Relaxed structures: NbWMoS6

Sheets with different numbers of layers were taken from layered NbWMoS6, stacked as in the bulk. Each sheet stands free in vacuum, and its atoms and in-plane lattice relaxed.

NbWMoS6 (Cm), relaxed in PBE+D3(BJ) (GPAW):
{"group": "Cm", "cell": {"a": 11.885, "b": 3.208, "c": 9.461, "beta": 119.33}, "sites": [["Mo", "2a", 0.0027, 0, 0.0031], ["Nb", "2a", 0.3329, 0, 0.6645], ["S", "2a", 0.0643, 0.5, 0.863], ["S", "2a", 0.1572, 0.5, 0.5805], ["S", "2a", 0.2296, 0, 0.1936], ["S", "2a", 0.3306, 0, 0.9219], ["S", "2a", 0.3954, 0.5, 0.5207], ["S", "2a", 0.4953, 0.5, 0.2521], ["W", "2a", 0.1668, 0.5, 0.3319]]}

NbWMoS6 (Cm), relaxed in r2SCAN+rVV10 (VASP):
{"group": "Cm", "cell": {"a": 12.275, "b": 3.24, "c": 9.635, "beta": 120.08}, "sites": [["Mo", "2a", 0.0033, 0, 0.0042], ["Nb", "2a", 0.3325, 0, 0.6635], ["S", "2a", 0.0006, 0, 0.2517], ["S", "2a", 0.0603, 0.5, 0.8652], ["S", "2a", 0.1605, 0.5, 0.5779], ["S", "2a", 0.2249, 0, 0.1952], ["S", "2a", 0.3361, 0, 0.9226], ["S", "2a", 0.3899, 0.5, 0.5194], ["W", "2a", 0.1667, 0.5, 0.3316]]}

A sheet of NbWMoS6 (Cm), 1 layer, relaxed in PBE+D3(BJ) (GPAW):
9
Lattice="3.2205 0 0 -1.6103 8.3713 0 0 0 16.148" pbc="T T F"
S 0 1.825 6.526
S 1.61 4.696 6.499
S 0 7.435 6.523
Mo 1.61 0.904 8.073
Nb 0 3.743 8.073
W 1.61 6.526 8.073
S 0 1.825 9.62
S 1.61 4.696 9.648
S 0 7.435 9.623

A sheet of NbWMoS6 (Cm), 2 layers, relaxed in PBE+D3(BJ) (GPAW):
18
Lattice="3.2127 0 0 -1.6064 8.3588 0 0 0 22.0228" pbc="T T F"
S 0 1.818 6.512
S 1.606 4.688 6.477
S 0 7.422 6.51
Mo 1.606 0.899 8.07
Nb 0 3.733 8.062
W 1.606 6.513 8.065
S 0 1.826 9.606
S 1.606 4.681 9.629
S 0 7.421 9.61
S 1.606 2.765 12.413
S 0 5.618 12.394
S 1.606 8.357 12.41
Mo 0 1.837 13.951
Nb 1.606 4.668 13.964
W 0 7.45 13.957
S 0 0.002 15.511
S 1.606 2.753 15.509
S 0 5.625 15.544

A sheet of NbWMoS6 (Cm), 2 layers, relaxed in r2SCAN+rVV10 (VASP):
18
Lattice="3.2421 0 0 -1.6211 8.4399 0 0 0 22.0228" pbc="T T F"
S 0 1.82 6.434
S 1.621 4.745 6.395
S 0 7.484 6.437
Mo 1.621 0.894 7.973
Nb 0 3.773 7.967
W 1.621 6.572 7.972
S 0 1.826 9.5
S 1.621 4.738 9.531
S 0 7.484 9.5
S 1.621 2.783 12.519
S 0 5.694 12.492
S 1.621 8.438 12.521
Mo 0 1.85 14.046
Nb 1.621 4.727 14.057
W 0 7.528 14.052
S 0 0.001 15.584
S 1.621 2.774 15.587
S 0 5.7 15.626
